CaSc2O4 (Fd-3m)

The starting structure is a calculated one from the Open Quantum Materials Database.

We optimised the atoms and lattice with plane-wave r2SCAN in our DFT code, keeping the symmetry. We then ran the hybrid HSE06 (VASP) on the result. For comparison we relaxed it with PBEsol (our DFT code).

Computing times, on virtual CPUs of a shared AMD EPYC server
Method | k-points | One run
r2SCAN (our DFT code) | 5×5×5 | 19 s on 1 CPU
PBEsol (our DFT code) | 5×5×5 | 18 s on 1 CPU
mBJ (VASP) | 5×5×5 | not given
v2-sregTM (VASP) | 5×5×5 | not given
revM06 (VASP) | 3×3×3 | not given
HSE06 (VASP) | 3×3×3 | not given
HSE06+BSE (VASP) | 4×4×4 | not given
One run is the wall time to compute the 14-atom cell from scratch, at fixed geometry with those k-points, plus any analysis of its bands, orbitals and charges, which differs between methods. The time of a method with +BSE in its name includes its semilocal bands and screening, but not the run whose gap it borrows.

For the thermal conductivity, force constants were fitted to randomly displaced supercells, with k-meshes of their own, for the phonons' Boltzmann equation with three-phonon, four-phonon and isotope scattering. The crystal is perfect, ordered and at its 0 K volume, and conduction and scattering by electrons are left out. With r2SCAN or PBEsol, half of about 90 measured crystals came within a fifth and nine in ten within a factor of 2, not counting the softest and most anharmonic, for which no value is given. Heat that tunnels between modes is added, by Wigner's formula. A learned potential lacks long-range dipole forces, and is typically 10 to 25% from DFT.

Method | Band gap (eV) | Formation energy (eV/atom) | Volume per atom (Å³) | Mean lattice thermal conductivity at 300 K (W/(m K))
r2SCAN | 4.31 | −3.678 | 13.31 | 13.8
HSE06 | 5.57 | n/a | n/a | n/a
PBEsol | 3.74 | −3.469 | 13.11 | 13.0

In r2SCAN the gap is indirect; the valence edge is mainly O p; the conduction edge is mainly Sc d. revM06 typically makes a semiconductor's gap 1.3 eV too wide. The hybrid revM06 in the program VASP disagrees on the band gap, giving 7.66 eV. Excitons were added by the Bethe-Salpeter equation (HSE06+BSE, in VASP), on PBEsol bands moved rigidly to the gap of HSE06. In tests, such excitons' binding energies lay up to 35% above those of published calculations. The ions are held still. In a polar crystal their screening weakens the real binding, at times severalfold if it is well under 1 eV. The equation's k-mesh and limited bands can put its refractive index 5% off, or 10% near the absorption edge. HSE06's gap is often 1 to 3 eV too narrow in a wide-gap crystal, and about 1 eV in a thin film, which puts the excitons too low by as much, and an index up to 15% too high. In HSE06+BSE, the lowest direct exciton's binding energy is 0.69 eV, the lowest bright exciton's energy is 5.16 eV and the mean refractive index at 589 nm is 2.03. The binding energy counts from the smallest direct gap, and that exciton is dark or weak.

At 0 K, r2SCAN finds no imaginary vibration at the zone centre.

Cubic, Fd-3m (No. 227, origin choice 1), with a = 9.068 Å
O 32e (0.109, 0.109, 0.391)
Ca 8a (0, 0, 0)
Sc 16d (0.125, 0.125, 0.625)